Relaxed structures: Bi2AsS

In Bi2AsS, every As atom was replaced by P or Sb. Each began in the structure of Bi2AsS, and the atoms and the lattice relaxed within its symmetry.

Bi2AsS (R-3m), relaxed in N12 (VASP):
{"group": "R-3m", "cell": {"a": 3.942, "c": 22.594}, "sites": [["As", "3a", 0, 0, 0], ["Bi", "6c", 0, 0, 0.2511], ["S", "3b", 0, 0, 0.5]]}

Bi2PS (R-3m), unstable to distortion according to a learned potential, relaxed in PBEsol (GPAW):
{"group": "R-3m", "cell": {"a": 3.904, "c": 22.025}, "sites": [["Bi", "6c", 0, 0, 0.2532], ["P", "3a", 0, 0, 0], ["S", "3b", 0, 0, 0.5]]}

Bi2PS (R-3m), unstable to distortion according to a learned potential, relaxed in N12 (VASP):
{"group": "R-3m", "cell": {"a": 3.86, "c": 22.279}, "sites": [["Bi", "6c", 0, 0, 0.254], ["P", "3a", 0, 0, 0], ["S", "3b", 0, 0, 0.5]]}

Bi2SbS (R-3m), unstable to distortion according to a learned potential, relaxed in PBEsol (GPAW):
{"group": "R-3m", "cell": {"a": 4.447, "c": 19.32}, "sites": [["Bi", "6c", 0, 0, 0.2428], ["S", "3b", 0, 0, 0.5], ["Sb", "3a", 0, 0, 0]]}

Bi2SbS (R-3m), unstable to distortion according to a learned potential, relaxed in N12 (VASP):
{"group": "R-3m", "cell": {"a": 4.485, "c": 19.068}, "sites": [["Bi", "6c", 0, 0, 0.2429], ["S", "3b", 0, 0, 0.5], ["Sb", "3a", 0, 0, 0]]}

Bi2PS (R-3m), held on the lattice of Bi2AsS, relaxed in r2SCAN (VASP):
{"group": "R-3m", "cell": {"a": 4.048, "c": 22.176}, "sites": [["Bi", "6c", 0, 0, 0.2537], ["P", "3a", 0, 0, 0], ["S", "3b", 0, 0, 0.5]]}

Bi2PS (R-3m), held on the lattice of Bi2AsS, relaxed in N12 (VASP):
{"group": "R-3m", "cell": {"a": 3.941, "c": 22.604}, "sites": [["Bi", "6c", 0, 0, 0.2543], ["P", "3a", 0, 0, 0], ["S", "3b", 0, 0, 0.5]]}
